Relaxed structures: CoSe2

Films of CoSe2 with (001) faces were cut to different thicknesses. Each has the bulk's composition, and bare surfaces. The in-plane lattice was held at the bulk's, and all atoms relaxed.

CoSe2 (Fd-3m), relaxed in PBEsol:
{"group": "Fd-3m", "origin": 2, "cell": {"a": 9.554}, "sites": [["Co", "16c", 0, 0, 0], ["Se", "32e", 0.0056, 0.0056, 0.2444]]}

The (001) surface of CoSe2 (Fd-3m), 4.8 Å film, relaxed in PBEsol:
12
Lattice="6.755 0 0 0 6.755 0 0 0 15.4984" pbc="T T F"
Se 1.44 0 6.207
Se 5.315 0 6.207
Se 1.447 3.377 6.859
Se 5.308 3.377 6.859
Co 0 1.614 7.08
Co 0 5.141 7.08
Co 1.614 0 8.418
Co 5.141 0 8.418
Se 3.377 1.447 8.639
Se 3.377 5.308 8.639
Se 0 1.44 9.291
Se 0 5.315 9.291

The (001) surface of CoSe2 (Fd-3m), 7.2 Å film, relaxed in PBEsol:
18
Lattice="6.755 0 0 0 6.755 0 0 0 17.8874" pbc="T T F"
Se 1.503 0 6.556
Se 5.252 0 6.556
Se 1.444 3.377 6.866
Se 5.311 3.377 6.866
Co 0 1.665 7.182
Co 0 5.09 7.182
Se 3.377 1.579 8.505
Se 3.377 5.175 8.505
Co 1.689 0 8.944
Co 5.066 0 8.944
Se 0 1.579 9.383
Se 0 5.175 9.383
Co 3.377 1.665 10.705
Co 3.377 5.09 10.705
Se 1.933 3.377 11.021
Se 4.821 3.377 11.021
Se 1.874 0 11.332
Se 4.881 0 11.332

The (001) surface of CoSe2 (Fd-3m), 9.6 Å film, relaxed in PBEsol:
24
Lattice="6.755 0 0 0 6.755 0 0 0 20.2764" pbc="T T F"
Se 1.565 0 6.54
Se 5.19 0 6.54
Se 1.426 3.377 6.744
Se 5.328 3.377 6.744
Co 0 1.641 7.096
Co 0 5.114 7.096
Co 1.596 0 8.902
Co 5.159 0 8.902
Se 3.377 1.537 8.982
Se 3.377 5.218 8.982
Se 0 1.626 9.29
Se 0 5.129 9.29
Se 1.751 3.377 10.986
Se 5.004 3.377 10.986
Se 1.841 0 11.295
Se 4.914 0 11.295
Co 3.377 1.782 11.374
Co 3.377 4.973 11.374
Co 1.737 3.377 13.181
Co 5.018 3.377 13.181
Se 0 1.951 13.532
Se 0 4.804 13.532
Se 3.377 1.813 13.737
Se 3.377 4.942 13.737

The (001) surface of CoSe2 (Fd-3m), 11.9 Å film, relaxed in PBEsol:
30
Lattice="6.755 0 0 0 6.755 0 0 0 22.6655" pbc="T T F"
Se 1.553 0 6.525
Se 5.202 0 6.525
Se 1.426 3.377 6.753
Se 5.329 3.377 6.753
Co 0 1.634 7.099
Co 0 5.121 7.099
Co 1.542 0 8.872
Co 5.213 0 8.872
Se 3.377 1.528 8.983
Se 3.377 5.227 8.983
Se 0 1.683 9.298
Se 0 5.072 9.298
Se 1.8 0 11.249
Se 4.955 0 11.249
Co 3.377 1.689 11.333
Co 3.377 5.066 11.333
Se 1.8 3.377 11.417
Se 4.955 3.377 11.417
Se 0 1.694 13.367
Se 0 5.061 13.367
Se 3.377 1.85 13.683
Se 3.377 4.905 13.683
Co 1.542 3.377 13.793
Co 5.213 3.377 13.793
Co 0 1.744 15.566
Co 0 5.011 15.566
Se 1.426 0 15.912
Se 5.329 0 15.912
Se 1.553 3.377 16.141
Se 5.202 3.377 16.141
